Cd4ZnHgS3Te3 (Cm)

This crystal was built from Cd4Hg2S3Te3 (Cm; itself made from CdS by substitution) by replacing 50% of the Hg by Zn in an ordered pattern.

Method
HSE06: hybrid DFT (VASP), gave the structure
r2SCAN: meta-GGA DFT (VASP), relaxed for itself

Computing times, on virtual CPUs of a shared Intel Xeon server
Method | k-points | One run
HSE06 (VASP) | 3×2×3 | 4.7 min on 16 CPUs
r2SCAN (VASP) | 6×4×6 | 3.9 min on 16 CPUs
mBEEF (VASP) | 6×4×6 | 7.7 min on 8 CPUs
PBE0 (VASP) | 4×2×4 | 12 min on 16 CPUs
One run is the wall time to compute the 12-atom cell from scratch, at fixed geometry with those k-points, plus any analysis of its bands, orbitals and charges, which differs between methods. Semilocal runs correct the energies, forces and stresses of HSE06 (VASP) for a coarse k-mesh, and a single run's time leaves them out.

Spin-orbit coupling is left out of the properties listed below, though the crystal holds Hg and Te. The formation energy's elemental references include the S8 molecule. The HSE06 k-mesh is coarse, which can put its gap about 0.1 eV off.

Structure
The crystal is monoclinic, Cm (No. 8), with a = 22.808 Å, b = 4.327 Å, c = 7.073 Å, β = 90.5°. Its sites are S 2a (0.4434, 0, 0.861), 2a (0.9003, 0, 0.395), 2a (0.1053, 0, 0.879); Cd 2a (0.7926, 0, 0.480), 2a (0.2125, 0, 0.982), 2a (0.1080, 0, 0.520), 2a (0.5508, 0, 0.972); Te 2a (0.7829, 0, 0.876), 2a (0.2221, 0, 0.376), 2a (0.5452, 0, 0.374); Zn 2a (0.4391, 0, 0.522); Hg 2a (0.8978, 0, 0.025).

Properties
Property | HSE06 | r2SCAN
Band gap (eV) | 0.75 | 0.27
Formation energy (eV/atom) | −0.550 | −0.549
Volume per atom (Å³) | 29.08 | 28.98

In HSE06 the valence edge is mainly Te p; the conduction edge is mainly Hg s, Cd s and S s. PBE0 typically makes a semiconductor's gap 0.5 eV too wide. The hybrid PBE0 in the program VASP disagrees on the band gap, giving 1.32 eV. Local-orbital PBEsol in the program GPAW disagrees on the band gap, giving 0.00 eV.

Stability
At 0 K, the machine-learned potential PET-OMAD-S finds no imaginary vibration in a supercell of 24 atoms. Its HSE06 energy of mixing from Cd4Hg2S3Te3 and Cd4Zn2S3Te3 in the Cm structure is −5 meV/atom.